Relaxed structures: Hf4S2Se5Te

In Hf4S2Se5Te, every Hf atom was replaced by Ti or Zr. Each began in the structure of Hf4S2Se5Te, and the atoms and the lattice relaxed within its symmetry.

Hf4S2Se5Te (P3m1), relaxed in r2SCAN+D3(BJ) (VASP):
{"group": "P3m1", "cell": {"a": 3.735, "c": 24.873}, "sites": [["Hf", "1a", 0, 0, 0.2527], ["Hf", "1a", 0, 0, 0.5046], ["Hf", "1a", 0, 0, 0.7451], ["Hf", "1a", 0, 0, 0.9927], ["S", "1b", "1/3", "2/3", 0.5592], ["S", "1c", "2/3", "1/3", 0.198], ["Se", "1b", "1/3", "2/3", 0.3162], ["Se", "1b", "1/3", "2/3", 0.8078], ["Se", "1c", "2/3", "1/3", 0.4411], ["Se", "1c", "2/3", "1/3", 0.6825], ["Se", "1c", "2/3", "1/3", 0.9319], ["Te", "1b", "1/3", "2/3", 0.0683]]}

Hf4S2Se5Te (P3m1), relaxed in rev-vdW-DF2 (VASP):
{"group": "P3m1", "cell": {"a": 3.716, "c": 24.729}, "sites": [["Hf", "1a", 0, 0, 0.2526], ["Hf", "1a", 0, 0, 0.5047], ["Hf", "1a", 0, 0, 0.745], ["Hf", "1a", 0, 0, 0.9927], ["S", "1b", "1/3", "2/3", 0.5605], ["S", "1c", "2/3", "1/3", 0.1964], ["Se", "1b", "1/3", "2/3", 0.3177], ["Se", "1b", "1/3", "2/3", 0.8094], ["Se", "1c", "2/3", "1/3", 0.4394], ["Se", "1c", "2/3", "1/3", 0.6808], ["Se", "1c", "2/3", "1/3", 0.9302], ["Te", "1b", "1/3", "2/3", 0.0705]]}

Ti4S2Se5Te (P3m1), relaxed in r2SCAN+D3(BJ) (VASP):
{"group": "P3m1", "cell": {"a": 3.526, "c": 24.212}, "sites": [["S", "1b", "1/3", "2/3", 0.5605], ["S", "1c", "2/3", "1/3", 0.1977], ["Se", "1b", "1/3", "2/3", 0.3167], ["Se", "1b", "1/3", "2/3", 0.8078], ["Se", "1c", "2/3", "1/3", 0.4417], ["Se", "1c", "2/3", "1/3", 0.6818], ["Se", "1c", "2/3", "1/3", 0.9309], ["Te", "1b", "1/3", "2/3", 0.0684], ["Ti", "1a", 0, 0, 0.2523], ["Ti", "1a", 0, 0, 0.5062], ["Ti", "1a", 0, 0, 0.7446], ["Ti", "1a", 0, 0, 0.9912]]}

Ti4S2Se5Te (P3m1), relaxed in rev-vdW-DF2 (VASP):
{"group": "P3m1", "cell": {"a": 3.505, "c": 24.182}, "sites": [["S", "1b", "1/3", "2/3", 0.5617], ["S", "1c", "2/3", "1/3", 0.1964], ["Se", "1b", "1/3", "2/3", 0.3179], ["Se", "1b", "1/3", "2/3", 0.8092], ["Se", "1c", "2/3", "1/3", 0.4404], ["Se", "1c", "2/3", "1/3", 0.6806], ["Se", "1c", "2/3", "1/3", 0.9296], ["Te", "1b", "1/3", "2/3", 0.0699], ["Ti", "1a", 0, 0, 0.2519], ["Ti", "1a", 0, 0, 0.5066], ["Ti", "1a", 0, 0, 0.7447], ["Ti", "1a", 0, 0, 0.9913]]}

Zr4S2Se5Te (P3m1), relaxed in rev-vdW-DF2 (VASP):
{"group": "P3m1", "cell": {"a": 3.747, "c": 24.645}, "sites": [["S", "1b", "1/3", "2/3", 0.561], ["S", "1c", "2/3", "1/3", 0.1959], ["Se", "1b", "1/3", "2/3", 0.3187], ["Se", "1b", "1/3", "2/3", 0.8102], ["Se", "1c", "2/3", "1/3", 0.4385], ["Se", "1c", "2/3", "1/3", 0.6801], ["Se", "1c", "2/3", "1/3", 0.9293], ["Te", "1b", "1/3", "2/3", 0.0715], ["Zr", "1a", 0, 0, 0.2526], ["Zr", "1a", 0, 0, 0.5047], ["Zr", "1a", 0, 0, 0.745], ["Zr", "1a", 0, 0, 0.9925]]}

Ti4S2Se5Te (P3m1), held on the lattice of Hf4S2Se5Te, relaxed in r2SCAN+D3(BJ) (VASP) (doubtful):
{"group": "P3m1", "cell": {"a": 3.734, "c": 24.824}, "sites": [["S", "1b", "1/3", "2/3", 0.5553], ["S", "1c", "2/3", "1/3", 0.2026], ["Se", "1b", "1/3", "2/3", 0.3122], ["Se", "1b", "1/3", "2/3", 0.804], ["Se", "1c", "2/3", "1/3", 0.4458], ["Se", "1c", "2/3", "1/3", 0.6872], ["Se", "1c", "2/3", "1/3", 0.9357], ["Te", "1b", "1/3", "2/3", 0.063], ["Ti", "1a", 0, 0, 0.2519], ["Ti", "1a", 0, 0, 0.5063], ["Ti", "1a", 0, 0, 0.7455], ["Ti", "1a", 0, 0, 0.9904]]}

Ti4S2Se5Te (P3m1), held on the lattice of Hf4S2Se5Te, relaxed in rev-vdW-DF2 (VASP):
{"group": "P3m1", "cell": {"a": 3.716, "c": 24.729}, "sites": [["S", "1b", "1/3", "2/3", 0.5552], ["S", "1c", "2/3", "1/3", 0.2018], ["Se", "1b", "1/3", "2/3", 0.3137], ["Se", "1b", "1/3", "2/3", 0.8057], ["Se", "1c", "2/3", "1/3", 0.4435], ["Se", "1c", "2/3", "1/3", 0.6862], ["Se", "1c", "2/3", "1/3", 0.9349], ["Te", "1b", "1/3", "2/3", 0.065], ["Ti", "1a", 0, 0, 0.2518], ["Ti", "1a", 0, 0, 0.5057], ["Ti", "1a", 0, 0, 0.7457], ["Ti", "1a", 0, 0, 0.9908]]}
